Relaxed structures: Li2BeSnSe4

In Li2BeSnSe4, every Se atom was replaced by S or Te. Each began in the structure of Li2BeSnSe4, and the atoms and the lattice relaxed within its symmetry.

Li2BeSnTe4 (I-4), relaxed in PBEsol:
{"group": "I-4", "cell": {"a": 6.299, "c": 11.635}, "sites": [["Be", "2b", 0, 0, 0.5], ["Li", "2a", 0, 0, 0], ["Li", "2d", 0, 0.5, 0.75], ["Sn", "2c", 0, 0.5, 0.25], ["Te", "8g", 0.2274, 0.7672, 0.6115]]}

Li2BeSnS4 (I-4), held on the lattice of Li2BeSnSe4, relaxed in r2SCAN:
{"group": "I-4", "cell": {"a": 5.858, "c": 10.753}, "sites": [["Be", "2b", 0, 0, 0.5], ["Li", "2a", 0, 0, 0], ["Li", "2d", 0, 0.5, 0.75], ["S", "8g", 0.2072, 0.232, 0.385], ["Sn", "2c", 0, 0.5, 0.25]]}

Li2BeSnS4 (I-4), held on the lattice of Li2BeSnSe4, relaxed in PBEsol:
{"group": "I-4", "cell": {"a": 5.828, "c": 10.646}, "sites": [["Be", "2b", 0, 0, 0.5], ["Li", "2a", 0, 0, 0], ["Li", "2d", 0, 0.5, 0.75], ["S", "8g", 0.2089, 0.2305, 0.3862], ["Sn", "2c", 0, 0.5, 0.25]]}
